Relaxed structures: RhNi3Al4

Films of RhNi3Al4 with (110) faces were cut to different thicknesses. Each has the bulk's composition, and bare surfaces. The in-plane lattice was held at the bulk's, and all atoms relaxed.

RhNi3Al4 (P4/mmm), relaxed in r2SCAN:
{"group": "P4/mmm", "cell": {"a": 2.905, "c": 11.507}, "sites": [["Al", "2h", 0.5, 0.5, 0.1223], ["Al", "2h", 0.5, 0.5, 0.3666], ["Ni", "1a", 0, 0, 0], ["Ni", "2g", 0, 0, 0.2457], ["Rh", "1b", 0, 0, 0.5]]}

RhNi3Al4 (P4/mmm), relaxed in r2SCAN+rVV10:
{"group": "P4/mmm", "cell": {"a": 2.899, "c": 11.482}, "sites": [["Al", "2h", 0.5, 0.5, 0.1223], ["Al", "2h", 0.5, 0.5, 0.3665], ["Ni", "1a", 0, 0, 0], ["Ni", "2g", 0, 0, 0.2457], ["Rh", "1b", 0, 0, 0.5]]}

The (110) surface of RhNi3Al4 (P4/mmm), 4.1 Å film, relaxed in r2SCAN:
16
Lattice="11.5074 0 0 0 4.108 0 0 0 15.0484" pbc="T T F"
Al 1.405 0 6.424
Al 10.103 0 6.424
Al 4.267 0 6.464
Al 7.24 0 6.464
Rh 5.754 2.054 6.502
Ni 0 2.054 6.612
Ni 2.794 2.054 6.622
Ni 8.713 2.054 6.622
Ni 0 0 8.437
Ni 2.794 0 8.427
Ni 8.713 0 8.427
Rh 5.754 0 8.547
Al 1.405 2.054 8.624
Al 4.267 2.054 8.584
Al 7.24 2.054 8.584
Al 10.103 2.054 8.624

The (110) surface of RhNi3Al4 (P4/mmm), 4.1 Å film, relaxed in PBEsol:
16
Lattice="11.5005 0 0 0 4.1039 0 0 0 15.0484" pbc="T T F"
Al 1.405 0 6.407
Al 4.268 0 6.444
Al 7.232 0 6.444
Al 10.096 0 6.407
Rh 5.75 2.052 6.516
Ni 0 2.052 6.623
Ni 2.796 2.052 6.635
Ni 8.705 2.052 6.635
Ni 0 0 8.426
Ni 2.796 0 8.413
Ni 8.705 0 8.413
Rh 5.75 0 8.532
Al 1.405 2.052 8.641
Al 4.268 2.052 8.605
Al 7.232 2.052 8.605
Al 10.096 2.052 8.641

The (110) surface of RhNi3Al4 (P4/mmm), 4.1 Å film, relaxed in r2SCAN+rVV10:
16
Lattice="11.4831 0 0 0 4.099 0 0 0 15.0484" pbc="T T F"
Al 1.401 0 6.41
Al 10.082 0 6.41
Al 4.257 0 6.454
Al 7.226 0 6.454
Rh 5.742 2.049 6.508
Ni 0 2.049 6.621
Ni 2.786 2.049 6.631
Ni 8.697 2.049 6.631
Ni 0 0 8.427
Ni 2.786 0 8.417
Ni 8.697 0 8.417
Rh 5.742 0 8.54
Al 1.401 2.049 8.639
Al 4.257 2.049 8.594
Al 7.226 2.049 8.594
Al 10.082 2.049 8.639

The (110) surface of RhNi3Al4 (P4/mmm), 6.1 Å film, relaxed in r2SCAN:
24
Lattice="11.5074 0 0 0 4.108 0 0 0 17.0968" pbc="T T F"
Al 1.422 0 6.447
Al 4.243 0 6.397
Al 7.265 0 6.397
Al 10.085 0 6.447
Rh 5.754 2.054 6.513
Ni 0 2.054 6.642
Ni 2.825 2.054 6.639
Ni 8.682 2.054 6.639
Ni 0 0 8.548
Ni 2.855 0 8.548
Rh 5.754 0 8.548
Ni 8.652 0 8.548
Al 1.428 2.054 8.548
Al 4.285 2.054 8.548
Al 7.222 2.054 8.548
Al 10.079 2.054 8.548
Ni 0 2.054 10.455
Ni 2.825 2.054 10.458
Ni 8.682 2.054 10.458
Al 1.422 0 10.65
Al 10.085 0 10.65
Rh 5.754 2.054 10.583
Al 4.243 0 10.7
Al 7.265 0 10.7

The (110) surface of RhNi3Al4 (P4/mmm), 6.1 Å film, relaxed in PBEsol:
24
Lattice="11.5005 0 0 0 4.1039 0 0 0 17.0968" pbc="T T F"
Al 1.423 0 6.45
Al 4.251 0 6.387
Al 7.249 0 6.387
Al 10.078 0 6.45
Rh 5.75 2.052 6.521
Ni 0 2.052 6.643
Ni 2.83 2.052 6.638
Ni 8.671 2.052 6.638
Ni 0 0 8.548
Ni 2.861 0 8.548
Rh 5.75 0 8.548
Ni 8.639 0 8.548
Al 1.429 2.052 8.548
Al 4.284 2.052 8.548
Al 7.216 2.052 8.548
Al 10.071 2.052 8.548
Ni 0 2.052 10.454
Ni 2.83 2.052 10.459
Ni 8.671 2.052 10.459
Al 1.423 0 10.647
Al 10.078 0 10.647
Rh 5.75 2.052 10.576
Al 4.251 0 10.71
Al 7.249 0 10.71

The (110) surface of RhNi3Al4 (P4/mmm), 6.1 Å film, relaxed in r2SCAN+rVV10:
24
Lattice="11.4831 0 0 0 4.099 0 0 0 17.0968" pbc="T T F"
Al 1.419 0 6.445
Al 4.234 0 6.394
Al 7.249 0 6.394
Al 10.064 0 6.445
Rh 5.742 2.049 6.517
Ni 0 2.049 6.645
Ni 2.82 2.049 6.642
Ni 8.663 2.049 6.642
Ni 0 0 8.548
Ni 2.849 0 8.548
Rh 5.742 0 8.548
Ni 8.634 0 8.548
Al 1.426 2.049 8.548
Al 4.276 2.049 8.548
Al 7.207 2.049 8.548
Al 10.058 2.049 8.548
Ni 0 2.049 10.452
Ni 2.82 2.049 10.454
Ni 8.663 2.049 10.454
Rh 5.742 2.049 10.58
Al 1.419 0 10.652
Al 4.234 0 10.703
Al 7.249 0 10.703
Al 10.064 0 10.652

The (110) surface of RhNi3Al4 (P4/mmm), 8.2 Å film, relaxed in r2SCAN:
32
Lattice="11.5074 0 0 0 4.108 0 0 0 19.1452" pbc="T T F"
Al 4.233 0 6.393
Al 7.274 0 6.393
Al 1.417 0 6.484
Al 10.091 0 6.484
Rh 5.754 2.054 6.495
Ni 0 2.054 6.644
Ni 2.824 2.054 6.621
Ni 8.684 2.054 6.621
Al 4.269 2.054 8.51
Al 7.238 2.054 8.51
Ni 0 0 8.594
Ni 2.862 0 8.59
Rh 5.754 0 8.555
Ni 8.645 0 8.59
Al 1.43 2.054 8.555
Al 10.077 2.054 8.555
Al 1.43 0 10.59
Al 4.269 0 10.635
Al 7.238 0 10.635
Al 10.077 0 10.59
Ni 0 2.054 10.551
Ni 2.862 2.054 10.555
Rh 5.754 2.054 10.59
Ni 8.645 2.054 10.555
Ni 0 0 12.501
Ni 2.824 0 12.524
Ni 8.684 0 12.524
Rh 5.754 0 12.65
Al 1.417 2.054 12.661
Al 10.091 2.054 12.661
Al 4.233 2.054 12.752
Al 7.274 2.054 12.752

The (110) surface of RhNi3Al4 (P4/mmm), 8.2 Å film, relaxed in PBEsol:
32
Lattice="11.5005 0 0 0 4.1039 0 0 0 19.1452" pbc="T T F"
Al 4.241 0 6.382
Al 7.259 0 6.382
Al 1.42 0 6.479
Al 10.081 0 6.479
Rh 5.75 2.052 6.507
Ni 0 2.052 6.647
Ni 2.827 2.052 6.621
Ni 8.674 2.052 6.621
Al 4.267 2.052 8.516
Al 7.234 2.052 8.516
Ni 0 0 8.592
Ni 2.863 0 8.587
Rh 5.75 0 8.558
Ni 8.638 0 8.587
Al 1.432 2.052 8.558
Al 10.069 2.052 8.558
Al 1.432 0 10.587
Al 4.267 0 10.629
Al 7.234 0 10.629
Al 10.069 0 10.587
Ni 0 2.052 10.553
Ni 2.863 2.052 10.558
Rh 5.75 2.052 10.588
Ni 8.638 2.052 10.558
Ni 0 0 12.499
Ni 2.827 0 12.524
Ni 8.674 0 12.524
Rh 5.75 0 12.638
Al 1.42 2.052 12.666
Al 10.081 2.052 12.666
Al 4.241 2.052 12.763
Al 7.259 2.052 12.763

The (110) surface of RhNi3Al4 (P4/mmm), 8.2 Å film, relaxed in r2SCAN+rVV10:
32
Lattice="11.4831 0 0 0 4.099 0 0 0 19.1452" pbc="T T F"
Al 4.225 0 6.391
Al 7.258 0 6.391
Al 1.414 0 6.482
Al 10.069 0 6.482
Rh 5.742 2.049 6.501
Ni 0 2.049 6.649
Ni 2.818 2.049 6.627
Ni 8.665 2.049 6.627
Al 4.259 2.049 8.514
Al 7.224 2.049 8.514
Ni 0 0 8.593
Ni 2.856 0 8.59
Rh 5.742 0 8.556
Ni 8.628 0 8.59
Al 1.427 2.049 8.559
Al 10.056 2.049 8.559
Al 1.427 0 10.587
Al 4.259 0 10.631
Al 7.224 0 10.631
Al 10.056 0 10.587
Ni 0 2.049 10.552
Ni 2.856 2.049 10.556
Rh 5.742 2.049 10.589
Ni 8.628 2.049 10.556
Ni 0 0 12.496
Ni 2.818 0 12.518
Ni 8.665 0 12.518
Rh 5.742 0 12.644
Al 1.414 2.049 12.663
Al 10.069 2.049 12.663
Al 4.225 2.049 12.754
Al 7.258 2.049 12.754

The (110) surface of RhNi3Al4 (P4/mmm), 10.2 Å film, relaxed in r2SCAN:
40
Lattice="11.5074 0 0 0 4.108 0 0 0 21.1936" pbc="T T F"
Al 4.231 0 6.388
Al 7.276 0 6.388
Al 1.405 0 6.46
Al 10.102 0 6.46
Rh 5.754 2.054 6.5
Ni 0 2.054 6.623
Ni 2.802 2.054 6.615
Ni 8.705 2.054 6.615
Al 4.255 2.054 8.505
Al 7.252 2.054 8.505
Ni 0 0 8.583
Ni 2.838 0 8.567
Rh 5.754 0 8.557
Ni 8.67 0 8.567
Al 1.412 2.054 8.568
Al 10.095 2.054 8.568
Al 1.417 0 10.597
Al 4.237 0 10.597
Al 7.27 0 10.597
Al 10.091 0 10.597
Ni 0 2.054 10.597
Ni 2.85 2.054 10.597
Rh 5.754 2.054 10.597
Ni 8.657 2.054 10.597
Ni 0 0 12.61
Ni 2.838 0 12.626
Rh 5.754 0 12.637
Ni 8.67 0 12.626
Al 1.412 2.054 12.625
Al 10.095 2.054 12.625
Al 4.255 2.054 12.689
Al 7.252 2.054 12.689
Ni 0 2.054 14.57
Ni 2.802 2.054 14.579
Ni 8.705 2.054 14.579
Al 1.405 0 14.734
Al 10.102 0 14.734
Rh 5.754 2.054 14.694
Al 4.231 0 14.805
Al 7.276 0 14.805

The (110) surface of RhNi3Al4 (P4/mmm), 10.2 Å film, relaxed in PBEsol:
40
Lattice="11.5005 0 0 0 4.1039 0 0 0 21.1936" pbc="T T F"
Al 4.239 0 6.38
Al 7.262 0 6.38
Al 1.408 0 6.455
Al 10.093 0 6.455
Rh 5.75 2.052 6.516
Ni 0 2.052 6.626
Ni 2.807 2.052 6.617
Ni 8.694 2.052 6.617
Al 4.253 2.052 8.511
Al 7.248 2.052 8.511
Ni 0 0 8.582
Ni 2.838 0 8.565
Rh 5.75 0 8.563
Ni 8.662 0 8.565
Al 1.413 2.052 8.569
Al 10.088 2.052 8.569
Al 1.417 0 10.597
Al 4.234 0 10.597
Al 7.266 0 10.597
Al 10.083 0 10.597
Ni 0 2.052 10.597
Ni 2.846 2.052 10.597
Rh 5.75 2.052 10.597
Ni 8.655 2.052 10.597
Ni 0 0 12.612
Ni 2.838 0 12.628
Rh 5.75 0 12.63
Ni 8.662 0 12.628
Al 1.413 2.052 12.625
Al 10.088 2.052 12.625
Al 4.253 2.052 12.682
Al 7.248 2.052 12.682
Ni 0 2.052 14.567
Ni 2.807 2.052 14.577
Ni 8.694 2.052 14.577
Al 1.408 0 14.738
Al 10.093 0 14.738
Rh 5.75 2.052 14.678
Al 4.239 0 14.814
Al 7.262 0 14.814

The (110) surface of RhNi3Al4 (P4/mmm), 10.2 Å film, relaxed in r2SCAN+rVV10:
40
Lattice="11.4831 0 0 0 4.099 0 0 0 21.1936" pbc="T T F"
Al 4.223 0 6.388
Al 7.26 0 6.388
Al 1.402 0 6.459
Al 10.081 0 6.459
Rh 5.742 2.049 6.508
Ni 0 2.049 6.631
Ni 2.797 2.049 6.623
Ni 8.686 2.049 6.623
Al 4.245 2.049 8.51
Al 7.238 2.049 8.51
Ni 0 0 8.583
Ni 2.832 0 8.569
Rh 5.742 0 8.56
Ni 8.651 0 8.569
Al 1.409 2.049 8.574
Al 10.074 2.049 8.574
Al 1.413 0 10.597
Al 4.227 0 10.597
Al 7.256 0 10.597
Al 10.07 0 10.597
Ni 0 2.049 10.597
Ni 2.844 2.049 10.597
Rh 5.742 2.049 10.597
Ni 8.64 2.049 10.597
Ni 0 0 12.61
Ni 2.832 0 12.625
Rh 5.742 0 12.633
Ni 8.651 0 12.625
Al 1.409 2.049 12.62
Al 10.074 2.049 12.62
Al 4.245 2.049 12.683
Al 7.238 2.049 12.683
Ni 0 2.049 14.562
Ni 2.797 2.049 14.571
Ni 8.686 2.049 14.571
Al 1.402 0 14.734
Al 10.081 0 14.734
Rh 5.742 2.049 14.685
Al 4.223 0 14.805
Al 7.26 0 14.805
